Orthorhombic Co2AgPd3 from first principles

Co2AgPd3 was derived from CoPd2 (I4/mmm) by replacing 25% of the Pd by Ag in an ordered pattern.

We optimised the atoms and lattice with plane-wave PBEsol, keeping the symmetry. For comparison we relaxed it with the machine-learned potential PET-OMat-S.

Computing times, on virtual CPUs of a shared AMD EPYC server
Method | k-points | One run
PBEsol | 10×10×10 | 2.5 min on 1 CPU
PET-OMat-S | n/a | 1 s on 1 CPU
PBEsol+DMFT (w2dynamics) | 10×10×10 | not given
One run is the wall time to compute the 6-atom cell from scratch, at fixed geometry with those k-points, plus any analysis of its bands, orbitals and charges, which differs between methods. DMFT's k-points and times are for primitive cells, which can have fewer atoms, and one run covers its bands and all the iterations of its loop.

The density of states is a broadened average over interpolated bands, and can be 20% or more from the value at the Fermi level itself. Bulk Co2AgPd3 was computed with parallel spins. At its relaxed geometry under PBEsol, the lower of two antiparallel starts ends within 15 meV per magnetic atom, so the true order is left open.

Property | PBEsol | PET-OMat-S
Formation energy (eV/atom) | 0.098 | 0.076
Spin moment per atom (μB) | 0.78 | n/a
Volume per atom (Å³) | 13.66 | 14.37
Bulk modulus (GPa) | 188 | 147
Density of states within 0.4 eV of E_F (states/eV per atom) | 1.08 | n/a
Shear modulus (GPa) | 76 | 61
Debye temperature from elasticity (K) | 366 | 330

It has no band gap in PBEsol, and the states at the Fermi level are mainly Co d and Pd d. Dynamical mean-field theory (PBEsol+DMFT in w2dynamics; U = 7.3 eV and J = 0.88 eV on Co d; U = 5.1 eV and J = 0.7 eV on Pd d) describes the paramagnet at 600 K. Such results depend on U and J. The paramagnet is a bad metal, in which d electrons of Co scatter too strongly to form quasiparticles, so it has no mass enhancement. It has unscreened d moments of up to 1.9 μB.

At 0 K, PBEsol finds no imaginary vibration at the zone centre, though PET-OMat-S finds it unstable, with imaginary vibration in a supercell of 48 atoms (down to 27i cm⁻¹). In PBEsol it is unstable against its elements.

The crystal is orthorhombic (Amm2). Its primitive cell in extended XYZ format, in Å:
6
Lattice="2.7068 2.7068 0 2.7077 -2.7077 0 -1.3534 -1.3534 -5.5923" pbc="T T T"
Co 1.353 1.353 -5.551
Co 1.354 -1.354 -5.559
Ag 1.353 1.353 -1.81
Pd 1.354 -1.354 -1.743
Pd 2.707 0 -3.85
Pd 0 0 -3.856